Trigonal In2Al5As7 from first principles

In2Al5As7 was built from In2Al5P7 (R3m; itself made from AlP by substitution) by replacing P by As.

Method
We optimised the atoms and lattice with plane-wave r2SCAN in our DFT code, keeping the symmetry. We then ran the hybrid HSE06 (our DFT code) on the result.

Computing times, on virtual CPUs of a shared AMD EPYC server
Method | k-points | One run
r2SCAN (our DFT code) | 7×7×7 | 3.7 min on 1 CPU
HSE06 (our DFT code) | 4×4×4 | 60 s on 4 CPUs
Hartree-Fock (our DFT code) | 4×4×4 | 2.9 min on 4 CPUs
One run is the wall time to compute the 14-atom cell from scratch, at fixed geometry with those k-points, plus any analysis of its bands, orbitals and charges, which differs between methods.

For the thermal conductivity, force constants were fitted to randomly displaced supercells, with k-meshes of their own, for the phonons' Boltzmann equation with three-phonon, four-phonon and isotope scattering. The crystal is perfect, ordered and at its 0 K volume, and conduction and scattering by electrons are left out. With r2SCAN or PBEsol, half of about 90 measured crystals came within a fifth and nine in ten within a factor of 2, not counting the softest and most anharmonic, for which no value is given. A random alloy can conduct several times less than an ordered one, and tens of times less if its masses differ widely. A learned potential lacks long-range dipole forces, and is typically 10 to 25% from DFT.

Structure
The crystal is trigonal (R3m). Its primitive cell in extended XYZ format, in Å:
14
Lattice="-2.0491 3.5491 0 2.0491 3.5491 0 -2.0491 -1.183 -23.4759" pbc="T T T"
Al 0 2.366 -23.371
Al 0 4.732 -6.765
Al -2.049 3.549 -10.01
Al -2.049 1.183 -16.88
Al -2.049 3.549 -20.122
As 0 2.366 -0.668
As 0 4.732 -4.323
As -2.049 3.549 -7.546
As 0 2.366 -10.783
As -2.049 1.183 -14.438
As -2.049 3.549 -17.66
As 0 2.366 -20.908
In 0 2.366 -3.306
In 0 2.366 -13.421

Stability
At 0 K, r2SCAN finds no imaginary vibration at the zone centre.

Properties
Property | Method and value
Band gap (eV) | r2SCAN gives 1.44, HSE06 gives 1.73
Formation energy (eV/atom) | r2SCAN gives −0.541
Volume per atom (Å³) | r2SCAN gives 24.39
Mean lattice thermal conductivity at 300 K (W/(m K)) | r2SCAN gives 23.4

In r2SCAN the gap is nearly direct; the valence edge is mainly As p; the conduction edge is mainly Al p and As s. Hartree-Fock typically makes a semiconductor's gap 5.9 eV too wide. Hartree-Fock in our DFT code disagrees on the band gap, giving 6.85 eV. GAM in the program VASP disagrees on the formation energy, giving 0.106 eV/atom.